Relaxed structures: Y8As4PSe3

One point defect at a time was put into Y8As4PSe3: P-on-As antisite (site 1 of 2); Se-on-As antisite (site 2 of 2); As interstitial. The perfect cell has 32 atoms. Its lattice was held, and the atoms relaxed.

Y8As4PSe3 (R-3m), relaxed in r2SCAN+D3(BJ)-ATM:
{"group": "R-3m", "cell": {"a": 8.148, "c": 19.938}, "sites": [["As", "3a", 0, 0, 0], ["As", "9e", 0, 0.5, 0], ["P", "3b", 0, 0, 0.5], ["Se", "9d", 0, 0.5, 0.5], ["Y", "6c", 0, 0, 0.2538], ["Y", "18h", 0.0081, 0.504, 0.2514]]}

A neutral P-on-As antisite (site 1 of 2) in Y8As4PSe3 (R-3m), 32-atom cell, relaxed in r2SCAN:
{"group": "R-3m", "cell": {"a": 8.179, "c": 40.045}, "sites": [["As", "3b", 0, 0, 0.5], ["As", "9d", 0, 0.5, 0.5], ["As", "9e", 0, 0.5, 0], ["P", "3a", 0, 0, 0], ["P", "6c", 0, 0, 0.2505], ["Se", "18h", 0.0002, 0.5001, 0.7499], ["Y", "6c", 0, 0, 0.127], ["Y", "6c", 0, 0, 0.373], ["Y", "18h", 0.0039, 0.5019, 0.3737], ["Y", "18h", 0.009, 0.5045, 0.8744]]}

A neutral P-on-As antisite (site 1 of 2) in Y8As4PSe3 (R-3m), 32-atom cell, relaxed in PBEsol:
{"group": "R-3m", "cell": {"a": 8.08, "c": 39.525}, "sites": [["As", "3b", 0, 0, 0.5], ["As", "9d", 0, 0.5, 0.5], ["As", "9e", 0, 0.5, 0], ["P", "3a", 0, 0, 0], ["P", "6c", 0, 0, 0.2506], ["Se", "18h", 0.0002, 0.5001, 0.7499], ["Y", "6c", 0, 0, 0.1267], ["Y", "6c", 0, 0, 0.3733], ["Y", "18h", 0.003, 0.5015, 0.3738], ["Y", "18h", 0.0085, 0.5043, 0.8747]]}

A neutral P-on-As antisite (site 1 of 2) in Y8As4PSe3 (R-3m), 32-atom cell, relaxed in r2SCAN+D3(BJ)-ATM:
{"group": "R-3m", "cell": {"a": 8.148, "c": 39.877}, "sites": [["As", "3b", 0, 0, 0.5], ["As", "9d", 0, 0.5, 0.5], ["As", "9e", 0, 0.5, 0], ["P", "3a", 0, 0, 0], ["P", "6c", 0, 0, 0.2505], ["Se", "18h", 0.0002, 0.5001, 0.7499], ["Y", "6c", 0, 0, 0.1269], ["Y", "6c", 0, 0, 0.3731], ["Y", "18h", 0.0037, 0.5019, 0.3737], ["Y", "18h", 0.0088, 0.5044, 0.8745]]}

A neutral Se-on-As antisite (site 2 of 2) in Y8As4PSe3 (R-3m), 32-atom cell, relaxed in r2SCAN:
{"group": "C2/m", "cell": {"a": 14.166, "b": 8.179, "c": 14.159, "beta": 109.48}, "sites": [["As", "2a", 0, 0, 0], ["As", "2b", 0, 0.5, 0], ["As", "2d", 0, 0.5, 0.5], ["As", "4e", 0.25, 0.25, 0], ["As", "4f", 0.25, 0.25, 0.5], ["P", "4i", 0.2493, 0, 0.7493], ["Se", "2c", 0, 0, 0.5], ["Se", "4i", 0.2498, 0, 0.249], ["Se", "8j", 0, 0.2492, 0.7492], ["Y", "4i", 0.1268, 0.5, 0.8811], ["Y", "4i", 0.1299, 0, 0.3796], ["Y", "4i", 0.1299, 0, 0.8772], ["Y", "4i", 0.1301, 0.5, 0.3771], ["Y", "8j", 0.1262, 0.2567, 0.1228], ["Y", "8j", 0.1288, 0.2471, 0.6245]]}

A neutral Se-on-As antisite (site 2 of 2) in Y8As4PSe3 (R-3m), 32-atom cell, relaxed in PBEsol:
{"group": "C2/m", "cell": {"a": 13.995, "b": 8.08, "c": 13.977, "beta": 109.5}, "sites": [["As", "2a", 0, 0, 0], ["As", "2b", 0, 0.5, 0], ["As", "2d", 0, 0.5, 0.5], ["As", "4e", 0.25, 0.25, 0], ["As", "4f", 0.25, 0.25, 0.5], ["P", "4i", 0.2494, 0, 0.7494], ["Se", "2c", 0, 0, 0.5], ["Se", "4i", 0.2498, 0, 0.249], ["Se", "8j", 0, 0.2494, 0.7494], ["Y", "4i", 0.1265, 0.5, 0.8801], ["Y", "4i", 0.129, 0, 0.3788], ["Y", "4i", 0.1294, 0, 0.8765], ["Y", "4i", 0.1295, 0.5, 0.3764], ["Y", "8j", 0.1263, 0.2562, 0.1235], ["Y", "8j", 0.1285, 0.2469, 0.625]]}

A neutral Se-on-As antisite (site 2 of 2) in Y8As4PSe3 (R-3m), 32-atom cell, relaxed in r2SCAN+D3(BJ)-ATM:
{"group": "C2/m", "cell": {"a": 14.113, "b": 8.148, "c": 14.1, "beta": 109.49}, "sites": [["As", "2a", 0, 0, 0], ["As", "2b", 0, 0.5, 0], ["As", "2d", 0, 0.5, 0.5], ["As", "4e", 0.25, 0.25, 0], ["As", "4f", 0.25, 0.25, 0.5], ["P", "4i", 0.2493, 0, 0.7493], ["Se", "2c", 0, 0, 0.5], ["Se", "4i", 0.2498, 0, 0.249], ["Se", "8j", 0, 0.2492, 0.7492], ["Y", "4i", 0.1267, 0.5, 0.8808], ["Y", "4i", 0.1297, 0, 0.3794], ["Y", "4i", 0.1298, 0, 0.8771], ["Y", "4i", 0.1299, 0.5, 0.3769], ["Y", "8j", 0.1262, 0.2566, 0.1229], ["Y", "8j", 0.1287, 0.2471, 0.6246]]}

A neutral As interstitial in Y8As4PSe3 (R-3m), 32-atom cell, relaxed in r2SCAN:
{"group": "R3m", "cell": {"a": 8.179, "c": 40.045}, "sites": [["As", "3a", 0, 0, 0.5027], ["As", "3a", 0, 0, 0.7421], ["As", "3a", 0, 0, 0.9968], ["As", "9b", 0.0012, 0.5006, 0.9979], ["As", "9b", 0.1763, 0.3526, 0.834], ["P", "3a", 0, 0, 0.2501], ["P", "3a", 0, 0, 0.7992], ["Se", "9b", 0.0021, 0.5011, 0.7475], ["Se", "9b", 0.1681, 0.3363, 0.5822], ["Y", "3a", 0, 0, 0.1265], ["Y", "3a", 0, 0, 0.3705], ["Y", "3a", 0, 0, 0.6257], ["Y", "3a", 0, 0, 0.8699], ["Y", "9b", 0.0115, 0.5058, 0.8744], ["Y", "9b", 0.0223, 0.5111, 0.1249], ["Y", "9b", 0.1671, 0.3342, 0.7037], ["Y", "9b", 0.1715, 0.343, 0.9574]]}

A neutral As interstitial in Y8As4PSe3 (R-3m), 32-atom cell, relaxed in PBEsol:
{"group": "R3m", "cell": {"a": 8.08, "c": 39.525}, "sites": [["As", "3a", 0, 0, 0.5023], ["As", "3a", 0, 0, 0.7438], ["As", "3a", 0, 0, 0.9968], ["As", "9b", 0.0011, 0.5006, 0.9979], ["As", "9b", 0.1754, 0.3509, 0.8334], ["P", "3a", 0, 0, 0.2496], ["P", "3a", 0, 0, 0.8028], ["Se", "9b", 0.0026, 0.5013, 0.7471], ["Se", "9b", 0.1672, 0.3344, 0.5822], ["Y", "3a", 0, 0, 0.1257], ["Y", "3a", 0, 0, 0.3708], ["Y", "3a", 0, 0, 0.6253], ["Y", "3a", 0, 0, 0.8719], ["Y", "9b", 0.0001, 0.5001, 0.3709], ["Y", "9b", 0.01, 0.505, 0.8742], ["Y", "9b", 0.0233, 0.5116, 0.1241], ["Y", "9b", 0.1713, 0.3425, 0.9571]]}

A neutral As interstitial in Y8As4PSe3 (R-3m), 32-atom cell, relaxed in r2SCAN+D3(BJ)-ATM:
{"group": "R3m", "cell": {"a": 8.148, "c": 39.877}, "sites": [["As", "3a", 0, 0, 0.0032], ["As", "3a", 0, 0, 0.2576], ["As", "3a", 0, 0, 0.4973], ["As", "9b", 0.0192, 0.5096, 0.4994], ["As", "9b", 0.1673, 0.3346, 0.3354], ["P", "3a", 0, 0, 0.2003], ["P", "3a", 0, 0, 0.75], ["Se", "9b", 0.0028, 0.5014, 0.7512], ["Se", "9b", 0.1678, 0.3356, 0.5859], ["Y", "3a", 0, 0, 0.1299], ["Y", "3a", 0, 0, 0.3744], ["Y", "3a", 0, 0, 0.6294], ["Y", "3a", 0, 0, 0.8737], ["Y", "9b", 0.0007, 0.5004, 0.6295], ["Y", "9b", 0.0094, 0.5047, 0.376], ["Y", "9b", 0.1723, 0.3446, 0.4589], ["Y", "9b", 0.1779, 0.3558, 0.2085]]}
